Relaxed structures: GaAl

In GaAl, one Ga atom in 16 was replaced by Cd, In or Pb. All runs used one cell of 32 atoms, in which the atoms and the lattice relaxed.

Cd substituting for Ga in GaAl (Aem2), 1 in 16, relaxed in PBE (VASP):
32
Lattice="-4.5922 0 7.8809 -4.5813 0 -7.8746 -4.5868 -8.973 0.0032" pbc="T T T"
Al -7.688 -5.626 -4.694
Al -5.997 -3.377 -4.659
Ga -8.296 -7.871 -3.184
Ga -9.972 -5.591 -3.195
Ga -5.385 -5.625 -3.198
Ga -8.297 -3.406 -3.232
Ga -3.709 -3.346 -3.187
Ga -5.383 -1.122 -3.202
Al -7.732 -3.374 -0.751
Al -6.09 -1.122 -0.755
Al -7.71 -7.871 -0.713
Al -12.319 -7.843 -0.748
Al -10.672 -5.598 -0.744
Al -6.085 -5.618 -0.747
Al -3.123 -3.345 -0.716
Al -1.556 -1.122 -0.554
Ga -10.026 -7.841 0.702
Ga -8.376 -5.625 0.734
Ga -3.789 -5.591 0.73
Ga -5.439 -3.375 0.699
Ga -8.382 -1.122 0.713
Ga -5.401 -7.818 0.761
Ga -9.988 -3.398 0.764
Ga -3.866 -1.122 0.784
Al -7.732 -1.122 3.15
Al -10.617 -7.834 3.168
Al -6.002 -7.839 3.218
Al -7.693 -5.59 3.184
Al -6.03 -3.382 3.165
Al -3.082 -1.122 3.196
Ga -8.302 -7.811 4.646
Cd -5.425 -1.122 4.817

In substituting for Ga in GaAl (Aem2), 1 in 16, relaxed in PBE (VASP):
32
Lattice="-4.5919 0 7.8399 -4.5784 0 -7.8321 -4.5851 -9.0613 0.0039" pbc="T T T"
Al -7.667 -5.68 -4.671
Al -6.007 -3.414 -4.638
Ga -8.316 -7.934 -3.175
Ga -9.952 -5.658 -3.186
Ga -5.367 -5.668 -3.19
Ga -8.297 -3.462 -3.23
Ga -3.731 -3.393 -3.179
Ga -5.345 -1.133 -3.194
Al -6.093 -5.673 -0.752
Al -6.104 -1.133 -0.767
Al -12.306 -7.911 -0.745
Al -7.705 -7.948 -0.705
Al -10.678 -5.653 -0.748
Al -7.721 -3.415 -0.749
Al -3.12 -3.379 -0.709
Al -1.589 -1.133 -0.447
Ga -10.02 -7.912 0.698
Ga -5.386 -7.88 0.747
Ga -8.376 -5.686 0.721
Ga -3.791 -5.64 0.717
Ga -5.435 -3.414 0.694
Ga -8.366 -1.133 0.701
Ga -9.971 -3.447 0.751
Ga -3.92 -1.133 0.798
Al -7.71 -1.133 3.136
Al -10.638 -7.901 3.156
Al -6.013 -7.912 3.198
Al -7.674 -5.646 3.165
Al -6.053 -3.426 3.152
Al -3.033 -1.133 3.181
Ga -8.304 -7.865 4.606
In -5.4 -1.133 4.848

Pb substituting for Ga in GaAl (Aem2), 1 in 16, relaxed in PBE (VASP):
32
Lattice="-4.5478 0 7.7691 -4.5653 0 -7.7792 -4.5566 -9.1136 -0.005" pbc="T T T"
Al -7.442 -5.699 -4.805
Al -5.878 -3.333 -4.674
Ga -8.101 -7.987 -3.288
Ga -9.739 -5.747 -3.296
Ga -5.183 -5.645 -3.291
Ga -8.174 -3.53 -3.305
Ga -5.072 -1.139 -3.133
Al -6.156 -5.845 -0.942
Al -10.712 -5.547 -0.947
Al -7.683 -8.207 -0.77
Al -12.246 -7.949 -0.833
Al -7.69 -3.443 -0.828
Al -3.126 -3.185 -0.765
Al -6.039 -1.139 -0.771
Ga -9.983 -7.833 0.484
Ga -5.426 -3.559 0.489
Ga -8.443 -1.139 0.533
Ga -5.365 -7.925 0.612
Ga -8.349 -5.759 0.579
Ga -3.793 -5.633 0.584
Ga -9.922 -3.467 0.607
Al -2.167 -1.139 0.797
Ga -4.857 -1.139 1.644
Al -7.494 -1.139 2.923
Al -10.405 -7.961 3.034
Al -7.433 -5.693 2.969
Al -5.849 -3.431 3.039
Al -5.87 -8.059 3.1
Al -2.944 -1.139 3.443
Ga -8.165 -7.862 4.469
Ga -8.092 -3.405 4.486
Pb -5.465 -1.139 5.384
